Relaxed structures: RbO3Br

In RbO3Br, a fraction x of the Br atoms was replaced by I. Every composition used one cell of 10 atoms with 2 of these sites, and the atoms and the lattice relaxed.

RbO3Br (R3m), relaxed in PBEsol (VASP):
{"group": "R3m", "cell": {"a": 6.144, "c": 8.096}, "sites": [["Br", "3a", 0, 0, 0.5261], ["O", "9b", 0.1895, 0.3789, 0.2788], ["Rb", "3a", 0, 0, 0.0015]]}

RbO3Br (R3m), relaxed in LDA (Quantum ESPRESSO):
{"group": "R3m", "cell": {"a": 5.985, "c": 7.721}, "sites": [["Br", "3a", 0, 0, 0.5229], ["O", "9b", 0.186, 0.372, 0.2818], ["Rb", "3a", 0, 0, 0.9957]]}

Rb2O6IBr (R3m), relaxed in PBEsol (VASP):
{"group": "R3m", "cell": {"a": 6.24, "c": 15.887}, "sites": [["Br", "3a", 0, 0, 0.2619], ["I", "3a", 0, 0, 0.7556], ["O", "9b", 0.0337, 0.5169, 0.475], ["O", "9b", 0.0504, 0.5252, 0.974], ["Rb", "3a", 0, 0, 0], ["Rb", "3a", 0, 0, 0.4997]]}

Rb2O6IBr (R3m), relaxed in LDA (Quantum ESPRESSO):
{"group": "R3m", "cell": {"a": 6.083, "c": 15.268}, "sites": [["Br", "3a", 0, 0, 0.2593], ["I", "3a", 0, 0, 0.7543], ["O", "9b", 0.0281, 0.514, 0.477], ["O", "9b", 0.0439, 0.5219, 0.9748], ["Rb", "3a", 0, 0, 0.4976], ["Rb", "3a", 0, 0, 0.9973]]}

RbO3I (R3m), relaxed in LDA (Quantum ESPRESSO):
{"group": "R3m", "cell": {"a": 6.161, "c": 7.55}, "sites": [["I", "3a", 0, 0, 0.5032], ["O", "9b", 0.1833, 0.3666, 0.2896], ["Rb", "3a", 0, 0, 0.992]]}
